Orthorhombic TaW5Mo from first principles

The starting structure is that of W (Im-3m), with 1/7 of the W replaced by Mo and 1/7 of the W replaced by Ta in one ordered arrangement.

Our DFT code relaxed the cell in r2SCAN, with our DFT code's soft PAW datasets, plane waves to 500 eV, Gaussian smearing of 0.1 eV. A copy was also relaxed with the hybrid HSE06 (our DFT code), PBEsol (our DFT code) and the machine-learned potential MACE-MPA-0.

Computing times, on virtual CPUs of a shared AMD EPYC server
Method | k-points | One run
r2SCAN (our DFT code) | 15×15×15 | 5 min on 2 CPUs
r2SCAN (VASP) | 15×15×15 | not given
PBEsol (our DFT code) | 15×15×15 | 2.9 min on 2 CPUs
r2SCAN+SOC (our DFT code) | 15×15×15 | 2.3 min on 8 CPUs
HSE06 (our DFT code) | 12×12×12 | 79 s on 16 CPUs
MACE-MPA-0 | n/a | under 1 s on 1 CPU
One run is the wall time to compute the 7-atom cell from scratch, at fixed geometry with those k-points, plus any analysis of its bands, orbitals and charges, which differs between methods.

HSE06 tends to make a metal's bands too wide and its moments too large, so a GGA is often nearer to measurement. The density of states is a broadened average over interpolated bands, and can be 20% or more from the value at the Fermi level itself. The k-mesh alone can make changes of about 3% in the density of states, so its trend here is hardly resolved.

Formation energy (eV/atom): r2SCAN gives −0.032, HSE06 gives −0.029, PBEsol gives −0.035, MACE-MPA-0 gives −0.034
Volume per atom (Å³): r2SCAN gives 16.11, HSE06 gives 16.01, PBEsol gives 15.87, MACE-MPA-0 gives 16.29
Bulk modulus (GPa): PBEsol gives 299, MACE-MPA-0 gives 344
Density of states at E_F (states/eV per atom): r2SCAN gives 0.38, HSE06 gives 0.31, PBEsol gives 0.41
Shear modulus (GPa): PBEsol gives 140, MACE-MPA-0 gives 132
Debye temperature from elasticity (K): PBEsol gives 370, MACE-MPA-0 gives 363
Highest phonon at Γ (cm⁻¹): PBEsol gives 244, MACE-MPA-0 gives 220

It has no band gap in r2SCAN. It has none in HSE06 either.

At 0 K, PBEsol finds no imaginary vibration at the zone centre.

The crystal is orthorhombic (Fmm2). Its primitive cell in POSCAR format:
TaW5Mo
1.0
-2.7593 0.0001 0
-0.9282 2.5985 0
0.9156 1.2992 -15.7305
Mo Ta W
1 1 5
Direct
0.1426 0.8574 0.2852
0.8571 0.1429 0.7142
0.0012 0.9988 0.0024
0.4307 0.5693 0.8613
0.2835 0.7165 0.567
0.713 0.287 0.4261
0.5719 0.4281 0.1438